Relaxed structures: GaAl2As3

Films of GaAl2As3 with (11-20) faces were cut to different thicknesses. Each has the bulk's composition, and bare surfaces. Indices refer to the conventional cell of the ordered crystal (P3m1). On the cubic axes of the simpler crystal in which Al and Ga aren't told apart, (11-20) is of the type {110}. The in-plane lattice was held at the bulk's, and all atoms relaxed.

The (11-20) surface of GaAl2As3 (P3m1), 4.0 Å film, relaxed in PBEsol:
12
Lattice="9.8158 0 0 0 6.946 0 0 0 15.0052" pbc="T T F"
As 5.597 0.966 6.267
As 2.316 3.27 6.26
As 8.868 5.621 6.254
Ga 6.672 5.957 7.235
Al 3.404 1.337 7.271
Al 0.136 3.687 7.265
Al 0.136 0.214 7.74
Al 3.404 4.81 7.735
Ga 6.672 2.484 7.77
As 5.597 4.439 8.738
As 2.316 6.743 8.745
As 8.868 2.148 8.751

The (11-20) surface of GaAl2As3 (P3m1), 6.0 Å film, relaxed in PBEsol:
18
Lattice="9.8158 0 0 0 6.946 0 0 0 17.0104" pbc="T T F"
As 5.748 1.18 6.264
As 2.465 3.494 6.27
As 9.011 5.805 6.271
Al 3.402 1.344 6.899
Al 0.129 3.653 6.912
Ga 6.67 5.967 6.888
Ga 6.377 2.104 8.505
As 8.87 2.127 8.505
Al 3.107 4.4 8.505
As 5.593 4.462 8.505
Al 9.663 6.713 8.505
As 2.337 6.769 8.505
Al 3.402 1.344 10.111
Al 0.129 3.653 10.098
Ga 6.67 5.967 10.123
As 5.748 1.18 10.747
As 2.465 3.494 10.74
As 9.011 5.805 10.739

The (11-20) surface of GaAl2As3 (P3m1), 8.0 Å film, relaxed in PBEsol:
24
Lattice="9.8158 0 0 0 6.946 0 0 0 19.0155" pbc="T T F"
As 2.464 3.488 6.244
As 9.005 5.802 6.243
As 5.752 1.181 6.255
Al 3.447 1.403 7.021
Al 0.171 3.715 7.026
Ga 6.705 6.016 6.993
Ga 6.454 2.194 8.391
Al 3.171 4.492 8.369
Al 9.717 6.805 8.373
As 8.915 2.188 8.573
As 5.633 4.516 8.562
As 2.369 6.823 8.568
As 2.369 3.35 10.447
As 8.915 5.661 10.443
As 5.633 1.043 10.454
Al 3.171 1.019 10.647
Al 9.717 3.332 10.643
Ga 6.454 5.667 10.625
Al 0.171 0.242 11.99
Ga 6.705 2.543 12.023
Al 3.447 4.876 11.995
As 2.464 0.015 12.772
As 9.005 2.329 12.772
As 5.752 4.654 12.76

The (11-20) surface of GaAl2As3 (P3m1), 10.0 Å film, relaxed in PBEsol:
30
Lattice="9.8158 0 0 0 6.946 0 0 0 21.0207" pbc="T T F"
As 5.779 1.215 6.275
As 2.494 3.527 6.272
As 9.031 5.84 6.269
Al 3.465 1.425 6.991
Al 0.189 3.739 6.998
Ga 6.723 6.041 6.973
Ga 6.456 2.203 8.439
Al 3.184 4.505 8.422
Al 9.724 6.821 8.422
As 8.916 2.197 8.51
As 5.644 4.524 8.516
As 2.373 6.83 8.504
Al 3.194 1.06 10.51
As 5.666 1.088 10.51
As 2.407 3.404 10.51
Al 9.746 3.373 10.51
Ga 6.489 5.705 10.51
As 8.957 5.717 10.51
As 8.916 2.197 12.511
As 5.644 4.524 12.504
As 2.373 6.83 12.517
Ga 6.456 2.203 12.582
Al 3.184 4.505 12.598
Al 9.724 6.821 12.598
Al 3.465 1.425 14.03
Al 0.189 3.739 14.023
Ga 6.723 6.041 14.048
As 5.779 1.215 14.745
As 2.494 3.527 14.749
As 9.031 5.84 14.751
